Relaxed structures: Ba2ZrTiO6

Shear strain was applied to Ba2ZrTiO6 between [010] and [100]. The strain is the decrease of the right angle between them, in hundredths of a radian. Indices refer to the conventional cell of the ordered crystal (Amm2). On the cubic axes of the simpler crystal in which Ti and Zr aren't told apart, [010] is of the type <110> and [100] is of the type <100>. Only the atoms relaxed in the strained cells.

Ba2ZrTiO6 (Amm2), relaxed in LDA (VASP):
{"group": "Amm2", "cell": {"a": 8.032, "b": 5.798, "c": 5.827}, "sites": [["Ba", "4c", 0.2584, 0, 0.0044], ["O", "4c", 0.2615, 0, 0.4843], ["O", "4d", 0, 0.2496, 0.7449], ["O", "4e", 0.5, 0.2406, 0.7347], ["Ti", "2b", 0.5, 0, 0.5263], ["Zr", "2a", 0, 0, 0.4969]]}

Ba2ZrTiO6 (Amm2), +1.12% shear strain between [010] and [100], relaxed in LDA (VASP):
{"group": "C2", "cell": {"a": 5.798, "b": 5.827, "c": 8.032, "beta": 90.64}, "sites": [["Ba", "4c", 0, 0.9956, 0.7416], ["O", "4c", 0.0005, 0.5157, 0.7385], ["O", "4c", 0.2406, 0.2653, 0.5001], ["O", "4c", 0.2496, 0.2551, 0.9995], ["Ti", "2b", 0, 0.4736, 0.5], ["Zr", "2a", 0, 0.5031, 0]]}

Ba2ZrTiO6 (Amm2), +2.25% shear strain between [010] and [100], relaxed in LDA (VASP):
{"group": "C2", "cell": {"a": 5.798, "b": 5.827, "c": 8.032, "beta": 91.29}, "sites": [["Ba", "4c", 0, 0.9956, 0.7416], ["O", "4c", 0.0011, 0.5157, 0.7385], ["O", "4c", 0.2406, 0.2652, 0.5003], ["O", "4c", 0.2496, 0.2552, 0.9991], ["Ti", "2b", 0, 0.4736, 0.5], ["Zr", "2a", 0, 0.5031, 0]]}

Ba2ZrTiO6 (Amm2), +3.38% shear strain between [010] and [100], relaxed in LDA (VASP):
{"group": "C2", "cell": {"a": 5.799, "b": 5.827, "c": 8.033, "beta": 91.94}, "sites": [["Ba", "4c", 0, 0.9956, 0.7416], ["O", "4c", 0.0016, 0.5157, 0.7385], ["O", "4c", 0.2405, 0.2652, 0.5004], ["O", "4c", 0.2496, 0.2552, 0.9987], ["Ti", "2b", 0, 0.4736, 0.5], ["Zr", "2a", 0, 0.5032, 0]]}
